Crystal record: GaB3PSb2As (Pm)

GaB3PSb2As was derived from GaAl3PAs3 (Pm; itself made from AlAs by substitution) by replacing 66.7% of the As by Sb in an ordered pattern, then replacing Al by B.

r2SCAN: meta-GGA DFT (our DFT code), gave the structure
PBEsol: plane-wave DFT (our DFT code), relaxed for itself
PET-OMat-S: machine-learned potential, relaxed for itself

Computing times, on virtual CPUs of a shared Intel Xeon (Granite Rapids) server
Method | k-points | One run
r2SCAN (our DFT code) | 5×8×5 | 1.8 min on 2 CPUs
r2SCAN (VASP) | 5×8×5 | not given
PBEsol (our DFT code) | 5×8×5 | 2.9 min on 1 CPU
PET-OMat-S | n/a | under 1 s on 1 CPU
One run is the wall time to compute the 8-atom cell from scratch, at fixed geometry with those k-points, plus any analysis of its bands, orbitals and charges, which differs between methods.

The formation energy's elemental references include orthorhombic P. The density of states is a broadened average over interpolated bands, and can be 20% or more from the value at the Fermi level itself.

Method | Formation energy (eV/atom) | Volume per atom (Å³) | Bulk modulus (GPa) | Density of states at E_F (states/eV per atom)
r2SCAN | 0.172 | 17.39 | n/a | 0.09
PBEsol | 0.217 | 17.03 | n/a | 0.16
PET-OMat-S | 0.233 | 17.64 | 92 | n/a

It has no band gap in r2SCAN.

At 0 K, PET-OMat-S finds no imaginary vibration in a supercell of 64 atoms. In r2SCAN it is unstable against its elements.

data_GaB3PSb2As
_symmetry_space_group_name_H-M 'Pm'
_symmetry_Int_Tables_number 6
_cell_length_a 6.093
_cell_length_b 3.592
_cell_length_c 6.356
_cell_angle_alpha 90
_cell_angle_beta 90.14
_cell_angle_gamma 90
loop_
_atom_site_label
_atom_site_fract_x
_atom_site_fract_y
_atom_site_fract_z
B1 0.0221 0.5 0.6833
B2 0.4913 0 0.8518
B3 0.5103 0.5 0.3125
P1 0.5866 0 0.1563
Ga1 0.9625 0 0.1474
Sb1 0.6381 0.5 0.6717
As1 0.1425 0 0.8204
Sb2 0.1426 0.5 0.3566